Relaxed structures: MgCd2Zn2S5

In MgCd2Zn2S5, every S atom was replaced by O or Se. Each began in the structure of MgCd2Zn2S5, and the atoms and the lattice relaxed within its symmetry.

MgCd2Zn2S5 (Imm2), relaxed in PBEsol (our DFT code):
{"group": "Imm2", "cell": {"a": 3.942, "b": 3.945, "c": 28.242}, "sites": [["Cd", "2a", 0, 0, 0.4023], ["Cd", "2a", 0, 0, 0.793], ["Mg", "2a", 0, 0, 0.0076], ["S", "2b", 0, 0.5, 0.1486], ["S", "2b", 0, 0.5, 0.3477], ["S", "2b", 0, 0.5, 0.5585], ["S", "2b", 0, 0.5, 0.7382], ["S", "2b", 0, 0.5, 0.9572], ["Zn", "2a", 0, 0, 0.1935], ["Zn", "2a", 0, 0, 0.6035]]}

MgCd2Zn2S5 (Imm2), relaxed in WC (SIESTA):
{"group": "Imm2", "cell": {"a": 3.973, "b": 3.975, "c": 28.433}, "sites": [["Cd", "2a", 0, 0, 0.402], ["Cd", "2a", 0, 0, 0.7933], ["Mg", "2a", 0, 0, 0.0072], ["S", "2b", 0, 0.5, 0.1487], ["S", "2b", 0, 0.5, 0.3477], ["S", "2b", 0, 0.5, 0.558], ["S", "2b", 0, 0.5, 0.7389], ["S", "2b", 0, 0.5, 0.9567], ["Zn", "2a", 0, 0, 0.1939], ["Zn", "2a", 0, 0, 0.6035]]}

MgCd2Zn2O5 (Imm2), relaxed in PBEsol (our DFT code):
{"group": "Imm2", "cell": {"a": 3.343, "b": 3.349, "c": 23.896}, "sites": [["Cd", "2a", 0, 0, 0.2082], ["Cd", "2a", 0, 0, 0.5919], ["Mg", "2a", 0, 0, 0.9889], ["O", "2b", 0, 0.5, 0.1501], ["O", "2b", 0, 0.5, 0.3554], ["O", "2b", 0, 0.5, 0.5333], ["O", "2b", 0, 0.5, 0.7668], ["O", "2b", 0, 0.5, 0.9445], ["Zn", "2a", 0, 0, 0.3999], ["Zn", "2a", 0, 0, 0.811]]}

MgCd2Zn2O5 (Imm2), relaxed in r2SCAN (our DFT code):
{"group": "Imm2", "cell": {"a": 3.345, "b": 3.351, "c": 23.975}, "sites": [["Cd", "2a", 0, 0, 0.2084], ["Cd", "2a", 0, 0, 0.5915], ["Mg", "2a", 0, 0, 0.9886], ["O", "2b", 0, 0.5, 0.15], ["O", "2b", 0, 0.5, 0.3557], ["O", "2b", 0, 0.5, 0.5327], ["O", "2b", 0, 0.5, 0.7671], ["O", "2b", 0, 0.5, 0.9446], ["Zn", "2a", 0, 0, 0.4], ["Zn", "2a", 0, 0, 0.8114]]}

MgCd2Zn2O5 (Imm2), relaxed in WC (SIESTA):
{"group": "Imm2", "cell": {"a": 3.377, "b": 3.382, "c": 23.739}, "sites": [["Cd", "2b", 0, 0.5, 0.2086], ["Cd", "2b", 0, 0.5, 0.5919], ["Mg", "2b", 0, 0.5, 0.9883], ["O", "2a", 0, 0, 0.1503], ["O", "2a", 0, 0, 0.3556], ["O", "2a", 0, 0, 0.533], ["O", "2a", 0, 0, 0.7673], ["O", "2a", 0, 0, 0.9439], ["Zn", "2b", 0, 0.5, 0.3996], ["Zn", "2b", 0, 0.5, 0.8115]]}

MgCd2Zn2Se5 (Imm2), relaxed in PBEsol (our DFT code):
{"group": "Imm2", "cell": {"a": 4.135, "b": 4.139, "c": 29.583}, "sites": [["Cd", "2b", 0, 0.5, 0.4018], ["Cd", "2b", 0, 0.5, 0.7936], ["Mg", "2b", 0, 0.5, 0.0068], ["Se", "2a", 0, 0, 0.1489], ["Se", "2a", 0, 0, 0.3477], ["Se", "2a", 0, 0, 0.5581], ["Se", "2a", 0, 0, 0.7393], ["Se", "2a", 0, 0, 0.9561], ["Zn", "2b", 0, 0.5, 0.1942], ["Zn", "2b", 0, 0.5, 0.6034]]}

MgCd2Zn2Se5 (Imm2), relaxed in r2SCAN (our DFT code):
{"group": "Imm2", "cell": {"a": 4.159, "b": 4.163, "c": 29.778}, "sites": [["Cd", "2b", 0, 0.5, 0.4023], ["Cd", "2b", 0, 0.5, 0.7935], ["Mg", "2b", 0, 0.5, 0.0071], ["Se", "2a", 0, 0, 0.1486], ["Se", "2a", 0, 0, 0.348], ["Se", "2a", 0, 0, 0.5577], ["Se", "2a", 0, 0, 0.739], ["Se", "2a", 0, 0, 0.957], ["Zn", "2b", 0, 0.5, 0.1938], ["Zn", "2b", 0, 0.5, 0.6031]]}

MgCd2Zn2Se5 (Imm2), relaxed in WC (SIESTA):
{"group": "Imm2", "cell": {"a": 4.177, "b": 4.182, "c": 29.788}, "sites": [["Cd", "2a", 0, 0, 0.4016], ["Cd", "2a", 0, 0, 0.7939], ["Mg", "2a", 0, 0, 0.0065], ["Se", "2b", 0, 0.5, 0.149], ["Se", "2b", 0, 0.5, 0.3478], ["Se", "2b", 0, 0.5, 0.5575], ["Se", "2b", 0, 0.5, 0.7399], ["Se", "2b", 0, 0.5, 0.9559], ["Zn", "2a", 0, 0, 0.1945], ["Zn", "2a", 0, 0, 0.6034]]}

MgCd2Zn2Se5 (Imm2), held on the lattice of MgCd2Zn2S5, relaxed in PBEsol (our DFT code):
{"group": "Imm2", "cell": {"a": 3.942, "b": 3.945, "c": 28.242}, "sites": [["Cd", "2b", 0, 0.5, 0.4025], ["Cd", "2b", 0, 0.5, 0.7934], ["Mg", "2b", 0, 0.5, 0.0072], ["Se", "2a", 0, 0, 0.1484], ["Se", "2a", 0, 0, 0.348], ["Se", "2a", 0, 0, 0.5577], ["Se", "2a", 0, 0, 0.7386], ["Se", "2a", 0, 0, 0.9573], ["Zn", "2b", 0, 0.5, 0.1936], ["Zn", "2b", 0, 0.5, 0.603]]}

MgCd2Zn2Se5 (Imm2), held on the lattice of MgCd2Zn2S5, relaxed in r2SCAN (our DFT code):
{"group": "Imm2", "cell": {"a": 3.966, "b": 3.969, "c": 28.448}, "sites": [["Cd", "2b", 0, 0.5, 0.4029], ["Cd", "2b", 0, 0.5, 0.7933], ["Mg", "2b", 0, 0.5, 0.0074], ["Se", "2a", 0, 0, 0.1482], ["Se", "2a", 0, 0, 0.3482], ["Se", "2a", 0, 0, 0.5574], ["Se", "2a", 0, 0, 0.7384], ["Se", "2a", 0, 0, 0.958], ["Zn", "2b", 0, 0.5, 0.1934], ["Zn", "2b", 0, 0.5, 0.6028]]}

MgCd2Zn2Se5 (Imm2), held on the lattice of MgCd2Zn2S5, relaxed in WC (SIESTA):
{"group": "Imm2", "cell": {"a": 3.973, "b": 3.976, "c": 28.434}, "sites": [["Cd", "2b", 0, 0.5, 0.4026], ["Cd", "2b", 0, 0.5, 0.7937], ["Mg", "2b", 0, 0.5, 0.0069], ["Se", "2a", 0, 0, 0.1484], ["Se", "2a", 0, 0, 0.3482], ["Se", "2a", 0, 0, 0.5571], ["Se", "2a", 0, 0, 0.7391], ["Se", "2a", 0, 0, 0.9573], ["Zn", "2b", 0, 0.5, 0.1939], ["Zn", "2b", 0, 0.5, 0.6028]]}
